Relaxed structures: PbS

Films of PbS with (11-20) faces were cut to different thicknesses. Each has the bulk's composition, and bare surfaces. The in-plane lattice was held at the bulk's, and all atoms relaxed.

The (11-20) surface of PbS (P63/mmc), 6.1 Å film, relaxed in PBEsol (GPAW):
12
Lattice="7.2711 0 0 0 7.0295 0 0 0 17.0693" pbc="T T F"
Pb 0 5.272 6.647
Pb 3.636 5.272 6.647
S 1.818 0.419 6.703
S 5.453 3.096 6.703
Pb 0 1.757 8.535
Pb 3.636 1.757 8.535
S 1.818 4.106 8.535
S 5.453 6.438 8.535
S 1.818 0.419 10.366
S 5.453 3.096 10.366
Pb 0 5.272 10.422
Pb 3.636 5.272 10.422

The (11-20) surface of PbS (P63/mmc), 8.1 Å film, relaxed in PBEsol (GPAW):
16
Lattice="7.2711 0 0 0 7.0295 0 0 0 19.104" pbc="T T F"
Pb 0 5.272 6.578
Pb 3.636 5.272 6.578
S 1.818 0.51 6.678
S 5.453 3.005 6.678
Pb 0 1.757 8.343
Pb 3.636 1.757 8.343
S 1.818 4.141 8.29
S 5.453 6.404 8.29
S 1.818 0.626 10.814
S 5.453 2.889 10.814
Pb 0 5.272 10.761
Pb 3.636 5.272 10.761
S 1.818 4.025 12.426
S 5.453 6.52 12.426
Pb 0 1.757 12.526
Pb 3.636 1.757 12.526

The (11-20) surface of PbS (P63/mmc), 10.2 Å film, relaxed in PBEsol (GPAW):
20
Lattice="7.2711 0 0 0 7.0295 0 0 0 21.1387" pbc="T T F"
Pb 0 5.272 6.647
Pb 3.636 5.272 6.647
S 1.818 0.455 6.713
S 5.453 3.059 6.713
S 1.818 4.135 8.445
S 5.453 6.41 8.445
Pb 0 1.757 8.451
Pb 3.636 1.757 8.451
S 1.818 0.56 10.569
S 5.453 2.954 10.569
Pb 0 5.272 10.569
Pb 3.636 5.272 10.569
Pb 0 1.757 12.688
Pb 3.636 1.757 12.688
S 1.818 4.135 12.694
S 5.453 6.41 12.694
S 1.818 0.455 14.426
S 5.453 3.059 14.426
Pb 0 5.272 14.492
Pb 3.636 5.272 14.492

The (11-20) surface of PbS (P63/mmc), 12.2 Å film, relaxed in PBEsol (GPAW):
24
Lattice="7.2711 0 0 0 7.0295 0 0 0 23.1734" pbc="T T F"
Pb 0 5.272 6.556
Pb 3.636 5.272 6.556
S 1.818 0.492 6.668
S 5.453 3.023 6.668
Pb 0 1.757 8.348
Pb 3.636 1.757 8.348
S 1.818 4.138 8.285
S 5.453 6.406 8.285
Pb 0 5.272 10.644
Pb 3.636 5.272 10.644
S 1.818 0.592 10.713
S 5.453 2.923 10.713
Pb 0 1.757 12.529
Pb 3.636 1.757 12.529
S 1.818 4.107 12.46
S 5.453 6.437 12.46
Pb 0 5.272 14.825
Pb 3.636 5.272 14.825
S 1.818 0.623 14.888
S 5.453 2.892 14.888
S 1.818 4.007 16.505
S 5.453 6.538 16.505
Pb 0 1.757 16.617
Pb 3.636 1.757 16.617

The (11-20) surface of PbS (P63/mmc), 12.2 Å film, relaxed in LDA (VASP):
24
Lattice="7.2286 0 0 0 6.9741 0 0 0 23.1734" pbc="T T F"
Pb 0 5.231 6.603
Pb 3.614 5.231 6.603
S 1.807 0.479 6.742
S 5.421 3.008 6.742
S 1.807 4.098 8.344
S 5.421 6.363 8.344
Pb 0 1.744 8.424
Pb 3.614 1.744 8.424
Pb 0 5.231 10.629
Pb 3.614 5.231 10.629
S 1.807 0.584 10.714
S 5.421 2.903 10.714
Pb 0 1.744 12.545
Pb 3.614 1.744 12.545
S 1.807 4.071 12.459
S 5.421 6.39 12.459
Pb 0 5.231 14.749
Pb 3.614 5.231 14.749
S 1.807 0.611 14.829
S 5.421 2.876 14.829
S 1.807 3.966 16.432
S 5.421 6.495 16.432
Pb 0 1.744 16.57
Pb 3.614 1.744 16.57
